Relaxed structures: LaRh3Ga2

One point defect at a time was put into LaRh3Ga2: Ga vacancy; La vacancy; C interstitial. The perfect cell has 36 atoms. Its lattice was held, and the atoms relaxed.

A neutral Ga vacancy in LaRh3Ga2 (P6/mmm), 36-atom cell, relaxed in r2SCAN:
{"group": "R32", "cell": {"a": 9.769, "c": 22.844}, "sites": [["Ga", "3b", 0, 0, 0.5], ["Ga", "6c", 0, 0, 0.1656], ["Ga", "6c", 0, 0, 0.3349], ["Ga", "9d", 0, 0.6583, 0], ["Ga", "9e", 0, 0.6591, 0.5], ["La", "9d", 0, 0.3106, 0], ["La", "9e", 0, 0.3291, 0.5], ["Rh", "18f", 0.001, 0.8325, 0.4178], ["Rh", "18f", 0.0021, 0.836, 0.2503], ["Rh", "18f", 0.0035, 0.8382, 0.9192]]}

A neutral Ga vacancy in LaRh3Ga2 (P6/mmm), 36-atom cell, relaxed in PBEsol:
{"group": "R32", "cell": {"a": 9.656, "c": 22.905}, "sites": [["Ga", "3b", 0, 0, 0.5], ["Ga", "6c", 0, 0, 0.1652], ["Ga", "6c", 0, 0, 0.3348], ["Ga", "9d", 0, 0.6572, 0], ["Ga", "9e", 0, 0.6589, 0.5], ["La", "9d", 0, 0.3115, 0], ["La", "9e", 0, 0.3293, 0.5], ["Rh", "18f", 0.0008, 0.8324, 0.4179], ["Rh", "18f", 0.0025, 0.8363, 0.2501], ["Rh", "18f", 0.0038, 0.8386, 0.9199]]}

A neutral La vacancy in LaRh3Ga2 (P6/mmm), 36-atom cell, relaxed in r2SCAN:
{"group": "R-3m", "cell": {"a": 9.769, "c": 22.844}, "sites": [["Ga", "18f", 0, 0.3167, 0], ["Ga", "18g", 0, 0.3328, 0.5], ["La", "3b", 0, 0, 0.5], ["La", "6c", 0, 0, 0.1251], ["La", "6c", 0, 0, 0.3183], ["Rh", "18h", 0.0043, 0.5021, 0.0809], ["Rh", "18h", 0.0118, 0.5059, 0.4182], ["Rh", "18h", 0.0163, 0.5081, 0.2492]]}

A neutral La vacancy in LaRh3Ga2 (P6/mmm), 36-atom cell, relaxed in PBEsol:
{"group": "R-3m", "cell": {"a": 9.656, "c": 22.905}, "sites": [["Ga", "18f", 0, 0.3156, 0], ["Ga", "18g", 0, 0.3325, 0.5], ["La", "3b", 0, 0, 0.5], ["La", "6c", 0, 0, 0.1301], ["La", "6c", 0, 0, 0.3202], ["Rh", "18h", 0.0042, 0.5021, 0.0807], ["Rh", "18h", 0.0127, 0.5064, 0.4183], ["Rh", "18h", 0.0164, 0.5082, 0.2491]]}

A neutral C interstitial in LaRh3Ga2 (P6/mmm), 36-atom cell, relaxed in r2SCAN:
37
Lattice="2.8201 -4.8845 7.6145 2.8201 4.8845 7.6145 -5.6402 0 7.6145" pbc="T T T"
La -0.005 -0.001 3.756
Rh 1.313 -2.285 5.717
Rh -2.79 -0.034 5.739
Rh 1.416 2.394 5.739
La -0.029 0.041 7.438
Ga -0.06 -3.21 7.588
Ga 2.802 -1.558 7.588
Ga -2.827 1.584 7.613
Ga 0.034 3.236 7.613
La 2.77 -4.808 7.691
Ga -2.839 -1.614 7.688
Ga 2.809 1.647 7.688
Rh 1.418 -2.465 9.499
Rh -1.403 2.42 9.5
Rh -1.426 -2.467 9.568
Rh -2.834 0.002 9.553
Rh 2.841 -0.003 9.568
Rh 1.407 2.45 9.553
La 0.066 -0.125 11.064
Ga 0.022 -3.306 11.447
Ga 2.844 -1.677 11.447
Ga -2.856 1.681 11.396
Ga -0.036 3.309 11.396
Ga -2.805 -1.566 11.49
Ga 2.75 1.641 11.49
Rh -1.439 -2.541 13.34
Rh 2.912 -0.029 13.34
Rh -2.365 0.082 13.338
C -0.58 0.995 13.313
Rh 1.103 2.085 13.338
Rh 1.437 -2.498 13.35
Rh -1.532 2.644 13.35
La 0.065 -0.122 15.574
Rh -1.432 -2.45 17.1
Rh 2.83 0.011 17.1
Rh -1.421 2.452 17.226
La -0.07 0.112 19.181

A neutral C interstitial in LaRh3Ga2 (P6/mmm), 36-atom cell, relaxed in PBEsol:
37
Lattice="2.7873 -4.8278 7.6352 2.7873 4.8278 7.6352 -5.5747 0 7.6352" pbc="T T T"
La -0.008 0.005 3.756
Rh 1.291 -2.246 5.732
Rh -2.731 -0.029 5.75
Rh 1.382 2.346 5.75
La -0.028 0.039 7.444
Ga -0.05 -3.179 7.614
Ga 2.77 -1.551 7.614
Ga -2.796 1.576 7.636
Ga 0.025 3.205 7.636
La 2.744 -4.762 7.712
Ga -2.799 -1.594 7.697
Ga 2.772 1.622 7.697
Rh 1.405 -2.442 9.528
Rh -1.384 2.387 9.532
Rh -1.405 -2.429 9.589
Rh -2.813 0.002 9.575
Rh 2.798 -0.003 9.589
Rh 1.397 2.432 9.575
La 0.053 -0.101 11.067
Ga -2.818 1.651 11.436
Ga -0.029 3.261 11.436
Ga 0.019 -3.253 11.478
Ga -2.777 -1.555 11.513
Ga 2.8 -1.648 11.478
Ga 2.727 1.623 11.513
Rh -1.435 -2.527 13.376
Rh 1.402 -2.439 13.388
Rh 2.898 -0.026 13.376
Rh -2.338 0.069 13.376
C -0.56 0.96 13.352
Rh 1.101 2.055 13.376
Rh -1.516 2.616 13.39
La 0.052 -0.099 15.648
Rh -1.412 -2.416 17.158
Rh 2.79 0.01 17.158
Rh -1.4 2.415 17.257
La -0.062 0.097 19.252
